Computed properties of Ag2CuAsTe4 (I-4)

This crystal was modelled from Ag2CuAsS4 (I-4) by replacing S by Te.

Our DFT code relaxed the cell in r2SCAN, with our DFT code's soft PAW datasets, plane waves to 500 eV, Gaussian smearing of 0.1 eV. That geometry also served for mTASK (VASP). A copy was also relaxed with PBEsol (our DFT code) and the machine-learned potential MACE-MPA-0.

Computing times, on virtual CPUs of a shared AMD EPYC server
Method | k-points | One run
r2SCAN (our DFT code) | 8×8×8 | 2.3 min on 2 CPUs
PBEsol (our DFT code) | 8×8×8 | 3.6 min on 1 CPU
MS2 (VASP) | 8×8×8 | not given
mTASK (VASP) | 8×8×8 | not given
MACE-MPA-0 | n/a | under 1 s on 1 CPU
One run is the wall time to compute the 8-atom cell from scratch, at fixed geometry with those k-points, plus any analysis of its bands, orbitals and charges, which differs between methods.

mTASK is a more strongly nonlocal form of the meta-GGA TASK, made for the gaps of low-dimensional materials. The density of states is a broadened average over interpolated bands, and can be 20% or more from the value at the Fermi level itself.

{"space_group": "I-4 (No. 82)", "abc_angstrom": [6.322, 6.322, 11.893], "angles": [90, 90, 90], "sites": [["Te", "8g", 0.2263, 0.2458, 0.3813], ["Cu", "2b", 0, 0, 0.5], ["As", "2c", 0, 0.5, 0.25], ["Ag", "2a", 0, 0, 0], ["Ag", "2d", 0.5, 0, 0.25]]}

Property | r2SCAN | PBEsol | MACE-MPA-0 | mTASK
Formation energy (eV/atom) | −0.032 | 0.041 | −0.039 | n/a
Volume per atom (Å³) | 29.71 | 28.77 | 30.66 | n/a
Bulk modulus (GPa) | n/a | n/a | 37 | n/a
Density of states at E_F (states/eV per atom) | 0.22 | 0.34 | n/a | 0.14
Highest phonon at Γ (cm⁻¹) | 195 | 191 | 176 | n/a

It has no band gap in r2SCAN.

At 0 K, r2SCAN finds no imaginary vibration at the zone centre.